Orthorhombic Sc8AsP5S2 from first principles

This crystal was derived from Sc4As3S (Cmmm) by replacing 83.3% of the As by P in an ordered pattern.

Method
Structure relaxed by r2SCAN in our DFT code. Relaxed separately: PBEsol (our DFT code) and the machine-learned potential PET-OMAD-S.

Computing times, on virtual CPUs of a shared AMD EPYC server
Method | k-points | One run
r2SCAN (our DFT code) | 6×6×6 | 2.4 min on 1 CPU
r2SCAN (VASP) | 6×6×6 | not given
PBEsol (our DFT code) | 6×6×6 | 94 s on 1 CPU
HSE06 (our DFT code) | 6×6×6 | 2.4 min on 12 CPUs
PET-OMAD-S | n/a | under 1 s on 1 CPU
One run is the wall time to compute the 16-atom cell from scratch, at fixed geometry with those k-points, plus any analysis of its bands, orbitals and charges, which differs between methods.

The formation energy's elemental references include orthorhombic P and the S8 molecule. The density of states is a broadened average over interpolated bands, and can be 20% or more from the value at the Fermi level itself.

Structure
The crystal is orthorhombic (Immm). Its primitive cell in POSCAR format:
Sc8AsP5S2
1.0
0 0 7.513
3.7565 -5.3084 3.7565
3.7565 5.3084 3.7565
S Sc P As
2 8 5 1
Direct
0.25 0 0
0.75 0 0
0.7506 0.2526 0.2526
0.2443 0.2526 0.2526
0.2557 0.7474 0.7474
0.7494 0.7474 0.7474
0.75 0.7479 0.2521
0.25 0.7507 0.2493
0.75 0.2521 0.7479
0.25 0.2493 0.7507
0.75 0.5 0.5
0.75 0 0.5
0.25 0 0.5
0.75 0.5 0
0.25 0.5 0
0.25 0.5 0.5

Stability
At 0 K, PBEsol finds no imaginary vibration at the zone centre. Its r2SCAN energy of mixing from Sc4As3S and Sc4P3S in the Cmmm structure is +5 meV/atom.

Properties
Property | r2SCAN | PBEsol | PET-OMAD-S
Formation energy (eV/atom) | −1.858 | −1.699 | −1.700
Volume per atom (Å³) | 18.73 | 18.04 | 18.04
Bulk modulus (GPa) | n/a | n/a | 99
Density of states within 0.4 eV of E_F (states/eV per atom) | 0.24 | 0.24 | n/a

It has no band gap in r2SCAN, and the states at the Fermi level are mainly Sc d. It has none in HSE06 either.